Relaxed structures: SiGe

In SiGe, every Si atom was replaced by C or Sn. Each began in the structure of SiGe, and the atoms and the lattice relaxed within its symmetry.

SiGe (I-4m2), relaxed in LAK (VASP):
{"group": "I-4m2", "cell": {"a": 3.972, "c": 16.844}, "sites": [["Ge", "2a", 0, 0, 0], ["Ge", "4f", 0, 0.5, 0.0875], ["Si", "2d", 0, 0.5, 0.75], ["Si", "4e", 0, 0, 0.3292]]}

SnGe (I-4m2), relaxed in r2SCAN (VASP):
{"group": "I-4m2", "cell": {"a": 4.327, "c": 18.491}, "sites": [["Ge", "2a", 0, 0, 0], ["Ge", "4f", 0, 0.5, 0.0724], ["Sn", "2d", 0, 0.5, 0.75], ["Sn", "4e", 0, 0, 0.3446]]}

SnGe (I-4m2), relaxed in LAK (VASP):
{"group": "I-4m2", "cell": {"a": 4.424, "c": 18.914}, "sites": [["Ge", "2a", 0, 0, 0], ["Ge", "4f", 0, 0.5, 0.0729], ["Sn", "2d", 0, 0.5, 0.75], ["Sn", "4e", 0, 0, 0.3442]]}
